Relaxed structures: CaIn2O4

Biaxial strain was applied to CaIn2O4 in the (001) plane. Positive strain is tensile. Indices refer to the conventional cell of the ordered crystal (Fd-3m). The atoms and the rest of the lattice relaxed, so that the only stress is the imposed one.

CaIn2O4 (Fd-3m), relaxed in HSE06:
{"group": "Fd-3m", "origin": 2, "cell": {"a": 9.268}, "sites": [["Ca", "8b", 0.125, 0.125, 0.625], ["In", "16c", 0, 0, 0], ["O", "32e", 0.0142, 0.0142, 0.2358]]}

CaIn2O4 (Fd-3m), relaxed in r2SCAN+rVV10:
{"group": "Fd-3m", "origin": 2, "cell": {"a": 9.254}, "sites": [["Ca", "8b", 0.125, 0.125, 0.625], ["In", "16c", 0, 0, 0], ["O", "32e", 0.0139, 0.0139, 0.2361]]}

CaIn2O4 (Fd-3m), -1.2% biaxial strain in the (001) plane, relaxed in HSE06:
{"group": "I4_1/amd", "origin": 2, "cell": {"a": 6.475, "c": 9.422}, "sites": [["Ca", "4a", 0, 0.25, 0.875], ["In", "8d", 0, 0, 0.5], ["O", "16h", 0, 0.0252, 0.2669]]}

CaIn2O4 (Fd-3m), -1.2% biaxial strain in the (001) plane, relaxed in PBEsol:
{"group": "I4_1/amd", "origin": 2, "cell": {"a": 6.474, "c": 9.424}, "sites": [["Ca", "4a", 0, 0.25, 0.875], ["In", "8d", 0, 0, 0.5], ["O", "16h", 0, 0.0236, 0.2664]]}

CaIn2O4 (Fd-3m), -1.2% biaxial strain in the (001) plane, relaxed in r2SCAN:
{"group": "I4_1/amd", "origin": 2, "cell": {"a": 6.483, "c": 9.438}, "sites": [["Ca", "4a", 0, 0.25, 0.875], ["In", "8d", 0, 0, 0.5], ["O", "16h", 0, 0.0246, 0.2669]]}

CaIn2O4 (Fd-3m), -1.2% biaxial strain in the (001) plane, relaxed in r2SCAN+rVV10:
{"group": "I4_1/amd", "origin": 2, "cell": {"a": 6.465, "c": 9.415}, "sites": [["Ca", "4a", 0, 0.25, 0.875], ["In", "8d", 0, 0, 0.5], ["O", "16h", 0, 0.0243, 0.267]]}

CaIn2O4 (Fd-3m), -2.4% biaxial strain in the (001) plane, relaxed in HSE06:
{"group": "I4_1/amd", "origin": 2, "cell": {"a": 6.396, "c": 9.57}, "sites": [["Ca", "4a", 0, 0.25, 0.875], ["In", "8d", 0, 0, 0.5], ["O", "16h", 0, 0.022, 0.2695]]}

CaIn2O4 (Fd-3m), -2.4% biaxial strain in the (001) plane, relaxed in PBEsol:
{"group": "I4_1/amd", "origin": 2, "cell": {"a": 6.395, "c": 9.576}, "sites": [["Ca", "4a", 0, 0.25, 0.875], ["In", "8d", 0, 0, 0.5], ["O", "16h", 0, 0.0202, 0.2692]]}

CaIn2O4 (Fd-3m), -2.4% biaxial strain in the (001) plane, relaxed in r2SCAN:
{"group": "I4_1/amd", "origin": 2, "cell": {"a": 6.404, "c": 9.589}, "sites": [["Ca", "4a", 0, 0.25, 0.875], ["In", "8d", 0, 0, 0.5], ["O", "16h", 0, 0.0212, 0.2697]]}

CaIn2O4 (Fd-3m), -2.4% biaxial strain in the (001) plane, relaxed in r2SCAN+rVV10:
{"group": "I4_1/amd", "origin": 2, "cell": {"a": 6.386, "c": 9.568}, "sites": [["Ca", "4a", 0, 0.25, 0.875], ["In", "8d", 0, 0, 0.5], ["O", "16h", 0, 0.0207, 0.2698]]}

CaIn2O4 (Fd-3m), -3.6% biaxial strain in the (001) plane, relaxed in HSE06:
{"group": "I4_1/amd", "origin": 2, "cell": {"a": 6.318, "c": 9.712}, "sites": [["Ca", "4a", 0, 0.25, 0.875], ["In", "8d", 0, 0, 0.5], ["O", "16h", 0, 0.0186, 0.272]]}

CaIn2O4 (Fd-3m), -3.6% biaxial strain in the (001) plane, relaxed in PBEsol:
{"group": "I4_1/amd", "origin": 2, "cell": {"a": 6.317, "c": 9.721}, "sites": [["Ca", "4a", 0, 0.25, 0.875], ["In", "8d", 0, 0, 0.5], ["O", "16h", 0, 0.0167, 0.2718]]}

CaIn2O4 (Fd-3m), -3.6% biaxial strain in the (001) plane, relaxed in r2SCAN:
{"group": "I4_1/amd", "origin": 2, "cell": {"a": 6.326, "c": 9.733}, "sites": [["Ca", "4a", 0, 0.25, 0.875], ["In", "8d", 0, 0, 0.5], ["O", "16h", 0, 0.0177, 0.2722]]}

CaIn2O4 (Fd-3m), -3.6% biaxial strain in the (001) plane, relaxed in r2SCAN+rVV10:
{"group": "I4_1/amd", "origin": 2, "cell": {"a": 6.308, "c": 9.713}, "sites": [["Ca", "4a", 0, 0.25, 0.875], ["In", "8d", 0, 0, 0.5], ["O", "16h", 0, 0.0171, 0.2725]]}

CaIn2O4 (Fd-3m), -3.6% biaxial strain in the (001) plane, other dimensions held, relaxed in HSE06:
{"group": "I4_1/amd", "origin": 2, "cell": {"a": 6.318, "c": 9.268}, "sites": [["Ca", "4a", 0, 0.25, 0.875], ["In", "8d", 0, 0, 0.5], ["O", "16h", 0, 0.0216, 0.2676]]}

CaIn2O4 (Fd-3m), -3.6% biaxial strain in the (001) plane, other dimensions held, relaxed in PBEsol:
{"group": "I4_1/amd", "origin": 2, "cell": {"a": 6.317, "c": 9.267}, "sites": [["Ca", "4a", 0, 0.25, 0.875], ["In", "8d", 0, 0, 0.5], ["O", "16h", 0, 0.0201, 0.2672]]}

CaIn2O4 (Fd-3m), -3.6% biaxial strain in the (001) plane, other dimensions held, relaxed in r2SCAN:
{"group": "I4_1/amd", "origin": 2, "cell": {"a": 6.326, "c": 9.28}, "sites": [["Ca", "4a", 0, 0.25, 0.875], ["In", "8d", 0, 0, 0.5], ["O", "16h", 0, 0.0211, 0.2676]]}

CaIn2O4 (Fd-3m), -3.6% biaxial strain in the (001) plane, other dimensions held, relaxed in r2SCAN+rVV10:
{"group": "I4_1/amd", "origin": 2, "cell": {"a": 6.308, "c": 9.254}, "sites": [["Ca", "4a", 0, 0.25, 0.875], ["In", "8d", 0, 0, 0.5], ["O", "16h", 0, 0.0207, 0.2676]]}
